Relaxed structures: Mg3Al2N4

A uniaxial stress strained Mg3Al2N4 along [100]. Positive strain is tensile. Indices refer to the conventional cell of the ordered crystal (C2/c). The atoms and the rest of the lattice relaxed, so that the only stress is the imposed one.

Mg3Al2N4 (C2/c), relaxed in r2SCAN (our DFT code):
{"group": "C2/c", "cell": {"a": 9.878, "b": 7.23, "c": 5.435, "beta": 90.19}, "sites": [["Al", "8f", 0.1901, 0.376, 0.1067], ["Mg", "4e", 0, 0.4015, 0.75], ["Mg", "8f", 0.1121, 0.1252, 0.5307], ["N", "8f", 0.1195, 0.1636, 0.9349], ["N", "8f", 0.1419, 0.4091, 0.4338]]}

Mg3Al2N4 (C2/c), -1.2% uniaxial strain along [100], relaxed in r2SCAN (our DFT code):
{"group": "C2/c", "cell": {"a": 9.746, "b": 7.272, "c": 5.441, "beta": 90.02}, "sites": [["Al", "8f", 0.19, 0.3755, 0.107], ["Mg", "4e", 0, 0.3999, 0.75], ["Mg", "8f", 0.1122, 0.1253, 0.5296], ["N", "8f", 0.1181, 0.1644, 0.9368], ["N", "8f", 0.1431, 0.4097, 0.4347]]}

Mg3Al2N4 (C2/c), -1.2% uniaxial strain along [100], relaxed in PBEsol (VASP):
{"group": "C2/c", "cell": {"a": 9.742, "b": 7.3, "c": 5.436, "beta": 90.08}, "sites": [["Al", "8f", 0.1899, 0.3752, 0.108], ["Mg", "4e", 0, 0.3993, 0.75], ["Mg", "8f", 0.112, 0.1252, 0.5266], ["N", "8f", 0.1174, 0.1644, 0.9378], ["N", "8f", 0.1431, 0.4093, 0.4367]]}

Mg3Al2N4 (C2/c), -1.2% uniaxial strain along [100], relaxed in PBE (our DFT code):
{"group": "C2/c", "cell": {"a": 9.871, "b": 7.313, "c": 5.49, "beta": 90.15}, "sites": [["Al", "8f", 0.19, 0.3756, 0.1069], ["Mg", "4e", 0, 0.4008, 0.75], ["Mg", "8f", 0.1123, 0.1251, 0.5297], ["N", "8f", 0.1185, 0.164, 0.936], ["N", "8f", 0.1427, 0.4093, 0.4341]]}

Mg3Al2N4 (C2/c), +1.2% uniaxial strain along [100], relaxed in r2SCAN (our DFT code):
{"group": "C2/c", "cell": {"a": 9.983, "b": 7.198, "c": 5.432, "beta": 90.31}, "sites": [["Al", "8f", 0.1901, 0.3763, 0.1064], ["Mg", "4e", 0, 0.4026, 0.75], ["Mg", "8f", 0.1121, 0.125, 0.5316], ["N", "8f", 0.1207, 0.1629, 0.9335], ["N", "8f", 0.141, 0.4086, 0.4331]]}

Mg3Al2N4 (C2/c), +1.2% uniaxial strain along [100], relaxed in PBEsol (VASP):
{"group": "C2/c", "cell": {"a": 9.979, "b": 7.227, "c": 5.425, "beta": 90.37}, "sites": [["Al", "8f", 0.1902, 0.3761, 0.1074], ["Mg", "4e", 0, 0.4022, 0.75], ["Mg", "8f", 0.1116, 0.125, 0.5288], ["N", "8f", 0.12, 0.163, 0.9345], ["N", "8f", 0.1409, 0.4082, 0.4351]]}

Mg3Al2N4 (C2/c), +1.2% uniaxial strain along [100], relaxed in PBE (our DFT code):
{"group": "C2/c", "cell": {"a": 10.111, "b": 7.234, "c": 5.485, "beta": 90.45}, "sites": [["Al", "8f", 0.1899, 0.3763, 0.1062], ["Mg", "4e", 0, 0.4033, 0.75], ["Mg", "8f", 0.1126, 0.1246, 0.5321], ["N", "8f", 0.1214, 0.1625, 0.9322], ["N", "8f", 0.1404, 0.4081, 0.4322]]}

Mg3Al2N4 (C2/c), +2.4% uniaxial strain along [100], relaxed in r2SCAN (our DFT code):
{"group": "C2/c", "cell": {"a": 10.101, "b": 7.162, "c": 5.431, "beta": 90.45}, "sites": [["Al", "8f", 0.1899, 0.3766, 0.106], ["Mg", "4e", 0, 0.4036, 0.75], ["Mg", "8f", 0.1126, 0.1247, 0.5327], ["N", "8f", 0.1223, 0.1622, 0.9316], ["N", "8f", 0.1398, 0.408, 0.4321]]}

Mg3Al2N4 (C2/c), +2.4% uniaxial strain along [100], relaxed in PBEsol (VASP):
{"group": "C2/c", "cell": {"a": 10.097, "b": 7.19, "c": 5.424, "beta": 90.51}, "sites": [["Al", "8f", 0.1901, 0.3764, 0.107], ["Mg", "4e", 0, 0.4034, 0.75], ["Mg", "8f", 0.1119, 0.1247, 0.53], ["N", "8f", 0.1215, 0.1623, 0.9326], ["N", "8f", 0.1398, 0.4077, 0.4341]]}

Mg3Al2N4 (C2/c), +2.4% uniaxial strain along [100], relaxed in PBE (our DFT code):
{"group": "C2/c", "cell": {"a": 10.231, "b": 7.196, "c": 5.486, "beta": 90.59}, "sites": [["Al", "8f", 0.1896, 0.3765, 0.1058], ["Mg", "4e", 0, 0.4042, 0.75], ["Mg", "8f", 0.1134, 0.1241, 0.5334], ["N", "8f", 0.1231, 0.1617, 0.9302], ["N", "8f", 0.1392, 0.4075, 0.4312]]}

Mg3Al2N4 (C2/c), +2.4% uniaxial strain along [100], other dimensions held, relaxed in r2SCAN (our DFT code):
{"group": "C2/c", "cell": {"a": 10.101, "b": 7.241, "c": 5.431, "beta": 90.17}, "sites": [["Al", "8f", 0.1902, 0.3767, 0.1055], ["Mg", "4e", 0, 0.404, 0.75], ["Mg", "8f", 0.1124, 0.1253, 0.5323], ["N", "8f", 0.122, 0.1627, 0.9336], ["N", "8f", 0.1404, 0.4088, 0.4329]]}

Mg3Al2N4 (C2/c), +2.4% uniaxial strain along [100], other dimensions held, relaxed in PBEsol (VASP):
{"group": "C2/c", "cell": {"a": 10.097, "b": 7.262, "c": 5.43, "beta": 90.24}, "sites": [["Al", "8f", 0.1903, 0.3765, 0.1065], ["Mg", "4e", 0, 0.4036, 0.75], ["Mg", "8f", 0.1119, 0.1251, 0.5298], ["N", "8f", 0.1213, 0.1627, 0.9343], ["N", "8f", 0.1403, 0.4083, 0.4346]]}

Mg3Al2N4 (C2/c), +2.4% uniaxial strain along [100], other dimensions held, relaxed in PBE (our DFT code):
{"group": "C2/c", "cell": {"a": 10.231, "b": 7.28, "c": 5.48, "beta": 90.32}, "sites": [["Al", "8f", 0.1899, 0.3767, 0.1053], ["Mg", "4e", 0, 0.4047, 0.75], ["Mg", "8f", 0.113, 0.1248, 0.5327], ["N", "8f", 0.1228, 0.1621, 0.9324], ["N", "8f", 0.1398, 0.4083, 0.4321]]}
